Crystal record: In6Te3Se2S (P3m1)

The starting structure is that of InSe (R3m), with 1/2 of the Se replaced by Te and 1/6 of the Se replaced by S in one ordered arrangement.

Structure relaxed by r2SCAN+D3(BJ) in the program VASP. Relaxed separately: PBE+D3(BJ) (VASP) and the machine-learned potential PET-OMat-S+D3(BJ).

Computing times, on virtual CPUs of a shared server
Method | k-points | One run
r2SCAN+D3(BJ) (VASP) | 7×7×1 | not given
r2SCAN+D3(BJ) (GPAW) | 7×7×1 | 3.3 min on 8 CPUs
PBE+D3(BJ) (VASP) | 7×7×1 | not given
SCAN (GPAW) | 7×7×1 | 11 min on 6 CPUs
PET-OMat-S+D3(BJ) | n/a | under 1 s on 1 CPU
One run is the wall time to compute the 12-atom cell from scratch, at fixed geometry with those k-points, plus any analysis of its bands, orbitals and charges, which differs between methods.

The formation energy's elemental references include the S8 molecule.

Property | Method and value
Formation energy (eV/atom) | r2SCAN+D3(BJ) gives −0.541, PBE+D3(BJ) gives −0.366, PET-OMat-S+D3(BJ) gives −0.381
Bulk modulus (GPa) | PBE+D3(BJ) gives 26, PET-OMat-S+D3(BJ) gives 27
Shear modulus (GPa) | PBE+D3(BJ) gives 14, PET-OMat-S+D3(BJ) gives 13

At 0 K, PBE+D3(BJ) finds no imaginary vibration at the zone centre.

The crystal is trigonal (P3m1). Its primitive cell in fractional coordinates:
a, b, c = 4.153, 4.153, 25.791 Å; α, β, γ = 90°, 90°, 120°
S 0.6667 0.3333 0.8474
Se 0 0 0.3777
Se 0.6667 0.3333 0.0409
In 0 0 0.8861
In 0 0 0.9947
In 0.6667 0.3333 0.5609
In 0.6667 0.3333 0.6683
In 0.3333 0.6667 0.2235
In 0.3333 0.6667 0.3314
Te 0 0 0.1668
Te 0.3333 0.6667 0.7251
Te 0.3333 0.6667 0.5042